Monoclinic C5H5BrIN from first principles

This crystal was built from C5H5ClIN (P21/m) by replacing Cl by Br.

Method
Structure relaxed by HSE06+D3 in the program VASP. Relaxed separately: r2SCAN+D3(BJ) (our DFT code) and r2SCAN+D3(BJ)-ATM+SOC (our DFT code).

Computing times, on virtual CPUs of a shared AMD EPYC server
Method | k-points | One run
HSE06+D3 (VASP) | 3×3×3 | not given
r2SCAN+D3(BJ) (our DFT code) | 3×4×3 | 82 s on 1 CPU
r2SCAN+D3(BJ)-ATM+SOC (our DFT code) | 3×4×3 | 80 s on 2 CPUs
MGGAC (VASP) | 3×4×3 | not given
HISS+SOC (our DFT code) | 2×2×2 | 4.1 min on 6 CPUs
One run is the wall time to compute the 26-atom cell from scratch, at fixed geometry with those k-points, plus any analysis of its bands, orbitals and charges, which differs between methods. Semilocal runs correct the energies, forces and stresses of HSE06+D3 (VASP) for a coarse k-mesh, and a single run's time leaves them out.

The formation energy's elemental references include the Br2 molecule, diamond-cubic C and the I2 molecule. HSE06+D3 (VASP): In tests on layered crystals, this functional mostly had a layer's own lattice within 1%, but put the layers 2 to 3% too far apart. The HSE06+D3 k-mesh is coarse, which can put its gap about 0.05 eV off.

Properties
Method | Band gap (eV) | Formation energy (eV/atom) | Volume per atom (Å³)
HSE06+D3 | 3.13 | n/a | 14.94
r2SCAN+D3(BJ) | 2.41 | −0.136 | 14.45
r2SCAN+D3(BJ)-ATM+SOC | n/a | n/a | 14.57

In HSE06+D3 the gap is nearly direct; the conduction edge is mainly C p and N p.

Stability
At 0 K, rVV10 in our DFT code finds no imaginary vibration at the zone centre.

Structure
Monoclinic, P21/m (No. 11), with a = 6.952 Å, b = 6.781 Å, c = 8.438 Å, β = 102.4°
H 2e (0.273, 1/4, 0.507), 2e (0.425, 1/4, 0.808), 2e (0.229, 1/4, 0.991), 2e (0.295, 3/4, 0.367), 2e (0.097, 3/4, 0.575)
C 2e (0.182, 1/4, 0.596), 2e (0.268, 1/4, 0.759), 2e (0.041, 3/4, 0.171), 2e (0.136, 3/4, 0.332), 2e (0.022, 3/4, 0.449)
N 2e (0.156, 1/4, 0.870)
Br 2e (0.179, 3/4, 0.004)
I 2e (0.473, 1/4, 0.243)